Relaxed structures: Pt3Sn

In Pt3Sn, one Pt atom in 24 was replaced by Co, Cu or Ag. All runs used one cell of 32 atoms, in which the atoms and the lattice relaxed.

Co substituting for Pt in Pt3Sn (Pm-3m), 1 in 24, spin-polarized, relaxed in r2SCAN:
{"group": "P4/mmm", "cell": {"a": 8.038, "c": 8.028}, "sites": [["Co", "1a", 0, 0, 0], ["Pt", "1b", 0, 0, 0.5], ["Pt", "1c", 0.5, 0.5, 0], ["Pt", "1d", 0.5, 0.5, 0.5], ["Pt", "2e", 0, 0.5, 0.5], ["Pt", "2f", 0, 0.5, 0], ["Pt", "8s", 0, 0.247, 0.2412], ["Pt", "8t", 0.2491, 0.5, 0.2516], ["Sn", "4j", 0.2508, 0.2508, 0], ["Sn", "4k", 0.2482, 0.2482, 0.5]]}

Co substituting for Pt in Pt3Sn (Pm-3m), 1 in 24, spin-polarized, relaxed in PBEsol:
{"group": "P4/mmm", "cell": {"a": 7.982, "c": 8.007}, "sites": [["Co", "1a", 0, 0, 0], ["Pt", "1b", 0, 0, 0.5], ["Pt", "1c", 0.5, 0.5, 0], ["Pt", "1d", 0.5, 0.5, 0.5], ["Pt", "2e", 0, 0.5, 0.5], ["Pt", "2f", 0, 0.5, 0], ["Pt", "8s", 0, 0.2472, 0.2446], ["Pt", "8t", 0.2494, 0.5, 0.2498], ["Sn", "4j", 0.2467, 0.2467, 0], ["Sn", "4k", 0.2495, 0.2495, 0.5]]}

Co substituting for Pt in Pt3Sn (Pm-3m), 1 in 24, spin-polarized, relaxed in HSE06:
{"group": "P4/mmm", "cell": {"a": 8.044, "c": 7.979}, "sites": [["Co", "1a", 0, 0, 0], ["Pt", "1b", 0, 0, 0.5], ["Pt", "1c", 0.5, 0.5, 0], ["Pt", "1d", 0.5, 0.5, 0.5], ["Pt", "2e", 0, 0.5, 0.5], ["Pt", "2f", 0, 0.5, 0], ["Pt", "8s", 0, 0.2472, 0.2397], ["Pt", "8t", 0.2488, 0.5, 0.2527], ["Sn", "4j", 0.2544, 0.2544, 0], ["Sn", "4k", 0.2473, 0.2473, 0.5]]}

Cu substituting for Pt in Pt3Sn (Pm-3m), 1 in 24, relaxed in r2SCAN:
{"group": "P4/mmm", "cell": {"a": 8.047, "c": 8.013}, "sites": [["Cu", "1a", 0, 0, 0], ["Pt", "1b", 0, 0, 0.5], ["Pt", "1c", 0.5, 0.5, 0], ["Pt", "1d", 0.5, 0.5, 0.5], ["Pt", "2e", 0, 0.5, 0.5], ["Pt", "2f", 0, 0.5, 0], ["Pt", "8s", 0, 0.247, 0.242], ["Pt", "8t", 0.2489, 0.5, 0.2517], ["Sn", "4j", 0.2516, 0.2516, 0], ["Sn", "4k", 0.2482, 0.2482, 0.5]]}

Cu substituting for Pt in Pt3Sn (Pm-3m), 1 in 24, relaxed in PBEsol:
{"group": "P4/mmm", "cell": {"a": 8.007, "c": 7.979}, "sites": [["Cu", "1a", 0, 0, 0], ["Pt", "1b", 0, 0, 0.5], ["Pt", "1c", 0.5, 0.5, 0], ["Pt", "1d", 0.5, 0.5, 0.5], ["Pt", "2e", 0, 0.5, 0.5], ["Pt", "2f", 0, 0.5, 0], ["Pt", "8s", 0, 0.2472, 0.2428], ["Pt", "8t", 0.249, 0.5, 0.2514], ["Sn", "4j", 0.2511, 0.2511, 0], ["Sn", "4k", 0.2483, 0.2483, 0.5]]}

Cu substituting for Pt in Pt3Sn (Pm-3m), 1 in 24, relaxed in HSE06:
{"group": "P4/mmm", "cell": {"a": 8.029, "c": 7.991}, "sites": [["Cu", "1a", 0, 0, 0], ["Pt", "1b", 0, 0, 0.5], ["Pt", "1c", 0.5, 0.5, 0], ["Pt", "1d", 0.5, 0.5, 0.5], ["Pt", "2e", 0, 0.5, 0.5], ["Pt", "2f", 0, 0.5, 0], ["Pt", "8s", 0, 0.2474, 0.2426], ["Pt", "8t", 0.249, 0.5, 0.2516], ["Sn", "4j", 0.2519, 0.2519, 0], ["Sn", "4k", 0.2482, 0.2482, 0.5]]}

Ag substituting for Pt in Pt3Sn (Pm-3m), 1 in 24, relaxed in r2SCAN:
{"group": "P4/mmm", "cell": {"a": 8.074, "c": 8.033}, "sites": [["Ag", "1a", 0, 0, 0], ["Pt", "1b", 0, 0, 0.5], ["Pt", "1c", 0.5, 0.5, 0], ["Pt", "1d", 0.5, 0.5, 0.5], ["Pt", "2e", 0, 0.5, 0.5], ["Pt", "2f", 0, 0.5, 0], ["Pt", "8s", 0, 0.2505, 0.2477], ["Pt", "8t", 0.2496, 0.5, 0.2518], ["Sn", "4j", 0.2542, 0.2542, 0], ["Sn", "4k", 0.2485, 0.2485, 0.5]]}

Ag substituting for Pt in Pt3Sn (Pm-3m), 1 in 24, relaxed in PBEsol:
{"group": "P4/mmm", "cell": {"a": 8.033, "c": 7.998}, "sites": [["Ag", "1a", 0, 0, 0], ["Pt", "1b", 0, 0, 0.5], ["Pt", "1c", 0.5, 0.5, 0], ["Pt", "1d", 0.5, 0.5, 0.5], ["Pt", "2e", 0, 0.5, 0.5], ["Pt", "2f", 0, 0.5, 0], ["Pt", "8s", 0, 0.2505, 0.248], ["Pt", "8t", 0.2496, 0.5, 0.2515], ["Sn", "4j", 0.2536, 0.2536, 0], ["Sn", "4k", 0.2487, 0.2487, 0.5]]}

Ag substituting for Pt in Pt3Sn (Pm-3m), 1 in 24, relaxed in HSE06:
{"group": "P4/mmm", "cell": {"a": 8.055, "c": 8.01}, "sites": [["Ag", "1a", 0, 0, 0], ["Pt", "1b", 0, 0, 0.5], ["Pt", "1c", 0.5, 0.5, 0], ["Pt", "1d", 0.5, 0.5, 0.5], ["Pt", "2e", 0, 0.5, 0.5], ["Pt", "2f", 0, 0.5, 0], ["Pt", "8s", 0, 0.2506, 0.2477], ["Pt", "8t", 0.2496, 0.5, 0.2517], ["Sn", "4j", 0.2545, 0.2545, 0], ["Sn", "4k", 0.2484, 0.2484, 0.5]]}
